Nb2CuAl (I4/mmm)

Nb2CuAl was modelled from V2CuAl (I4/mmm) by replacing V by Nb.

Method
r2SCAN: meta-GGA DFT (our DFT code), gave the structure
PBEsol: plane-wave DFT (our DFT code), relaxed for itself

Computing times, on virtual CPUs of a shared AMD EPYC server
Method | k-points | One run
r2SCAN (our DFT code) | 12×12×12 | 41 s on 1 CPU
PBEsol (our DFT code) | 12×12×12 | 29 s on 1 CPU
SCAN (VASP) | 12×12×12 | not given
MS-B86bl (VASP) | 12×12×12 | not given
HSE06 (our DFT code) | 10×10×10 | 36 s on 6 CPUs
PBEsol+DMFT (w2dynamics) | 16×16×16 | not given
One run is the wall time to compute the 4-atom cell from scratch, at fixed geometry with those k-points, plus any analysis of its bands, orbitals and charges, which differs between methods. DMFT's k-points and times are for primitive cells, which can have fewer atoms, and one run covers its bands and all the iterations of its loop.

The plasma energy is the unscreened one, from the bands' slopes on the Fermi surface, which was sampled on a fine grid of its own, and not on the k-mesh. It is not the plasmon's energy, which is shifted by transitions between bands. Among metals that have been measured, Drude fits to optical data mostly come within 10% of such values for simple and noble metals. They are up to about 40% lower for transition metals and their compounds, and lower still for strongly correlated ones. The mean over directions is a root mean square, and can be far from the value in any one direction: here the values in the basal plane and along c differ by a factor of up to 2.1. The product ρλ of resistivity and mean free path follows from the Fermi surface alone, which was sampled on a fine grid of its own, and not on the k-mesh. It assumes one mean free path λ for all electrons, and gives neither ρ nor λ by itself. The smaller it is, the less resistivity a thin film's or wire's surfaces add. As a guide to real films it is rough: among metals that have been measured, fits to resistivity against thickness match it for some, and are larger for most, at times tenfold. The mean over directions is a harmonic one, and can be far from the value in any one direction: here the values in the basal plane and along c differ by a factor of up to 3.3.

Properties
Formation energy (eV/atom): r2SCAN gives −0.184, PBEsol gives −0.153
Volume per atom (Å³): r2SCAN gives 15.72, PBEsol gives 15.41
Drude plasma energy (mean over directions), in eV: r2SCAN gives 5.35, PBEsol gives 5.37
Resistivity times mean free path, ρλ (mean over directions), in 10⁻¹⁶ Ω m²: r2SCAN gives 10.80, PBEsol gives 10.37

It has no band gap in r2SCAN, and the states at the Fermi level are mainly Nb d. It has none in HSE06 either. Dynamical mean-field theory (PBEsol+DMFT in w2dynamics; U = 3 eV and J = 0.48 eV on Nb d) describes the paramagnet at 600 K. Such results depend on U and J. The paramagnet is a Fermi liquid. It has a mass enhancement of 1.1 and no large unscreened d moment.

Stability
At 0 K, the machine-learned potential PET-OMAD-S finds almost no stiffness against one strain.

Structure
Tetragonal, I4/mmm (No. 139), with a = 3.950 Å, c = 8.059 Å
Al 2b (0, 0, 1/2)
Nb 4d (0, 1/2, 1/4)
Cu 2a (0, 0, 0)